Crystal record: Pb3Ti2SnO9 (Pm)

The starting structure is that of PbTiO3 (P4mm), with 1/3 of the Ti replaced by Sn in one ordered arrangement.

How was it computed?
Structure relaxed by PBEsol in the program VASP. Also run on that structure: local-orbital PBE+U (SIESTA; U = 3.5 eV on Ti 3d) and r2SCAN (VASP).

Computing times, on virtual CPUs of a shared server
Method | k-points | One run
PBEsol (VASP) | 5×6×3 | not given
PBE+U (SIESTA) | 5×6×3 | 85 s on 4 CPUs
r2SCAN (VASP) | 5×6×3 | not given
One run is the wall time to compute the 15-atom cell from scratch, at fixed geometry with those k-points, plus any analysis of its bands, orbitals and charges, which differs between methods.

Spin-orbit coupling is left out of the properties listed below, though the crystal holds Pb.

Where are the atoms?
The crystal is monoclinic (Pm). Its primitive cell in fractional coordinates:
a, b, c = 5.715, 3.959, 8.904 Å; α, β, γ = 90°, 106.12°, 90°
O 0.1715 0 0.3423
O 0.3213 0.5 0.1709
O 0.5072 0.5 0.502
O 0.8381 0 0.6633
O 0.0064 0.5 0.5045
O 0.1753 0.5 0.8374
O 0.481 0 0.9891
O 0.6689 0.5 0.8234
O 0.853 0.5 0.1785
Ti 0.2151 0.5 0.3595
Ti 0.8902 0.5 0.6911
Sn 0.5293 0.5 0.0156
Pb 0.0547 0 0.0512
Pb 0.7516 0 0.373
Pb 0.4168 0 0.6884

Ti has 6 O at 1.78 to 2.36 Å; Sn has 6 O at 2.00 to 2.20 Å.

What does the calculation predict?
Property | Method and value
Band gap (eV) | PBEsol gives 2.18, PBE+U gives 2.51, r2SCAN gives 2.54
Formation energy (eV/atom) | PBEsol gives −2.101
Volume per atom (Å³) | PBEsol gives 12.90

In PBEsol the gap is nearly direct; the valence edge is mainly O p and Pb s; the conduction edge is mainly Ti d. The machine-learned potential MACE-MPA-0 has no result, as it relaxes the parent to another structure.